Tetragonal Cs4LiCoBr8 from first principles

This crystal was derived from Cs4LiFeBr8 (C2/m; itself made from Cs2PtCl4 by substitution) by replacing Fe by Co.

We optimised the atoms and lattice with plane-wave PBEsol in VASP, keeping the symmetry. For comparison we relaxed it with the machine-learned potential PET-OMat-S.

Computing times, on virtual CPUs of a shared server
Method | k-points | One run
PBEsol (VASP) | 4×4×3 | 3.7 min on 12 CPUs
PET-OMat-S | n/a | under 1 s on 1 CPU
One run is the wall time to compute the 14-atom cell from scratch, at fixed geometry with those k-points, plus any analysis of its bands, orbitals and charges, which differs between methods.

The formation energy's elemental references include the Br2 molecule. The spins were started parallel, and another order may lie lower.

The crystal is tetragonal (P4/mmm). Its primitive cell in fractional coordinates:
a, b, c = 7.943, 7.943, 9.348 Å; α, β, γ = 90°, 90°, 90°
Li 0 0 0.5
Co 0 0 0
Br 0.7686 0.7686 0.5
Br 0.7946 0.7946 0
Br 0.2054 0.7946 0
Br 0.7686 0.2314 0.5
Br 0.7946 0.2054 0
Br 0.2314 0.2314 0.5
Br 0.2054 0.2054 0
Br 0.2314 0.7686 0.5
Cs 0.5 0 0.7294
Cs 0 0.5 0.2706
Cs 0.5 0 0.2706
Cs 0 0.5 0.7294

Cs has 8 Br at 3.54 to 3.81 Å; Li has 4 Br at 2.60 Å; Co has 4 Br at 2.31 Å.

At 0 K, PET-OMat-S finds almost no stiffness against one strain.

Band gap (eV): PBEsol gives 0.02
Formation energy (eV/atom): PBEsol gives −1.377, PET-OMat-S gives −1.410
Spin moment per atom (μB): PBEsol gives 0.12
Volume per atom (Å³): PBEsol gives 42.13, PET-OMat-S gives 46.42

The PBEsol gap is so narrow that the bands may be crossed or inverted.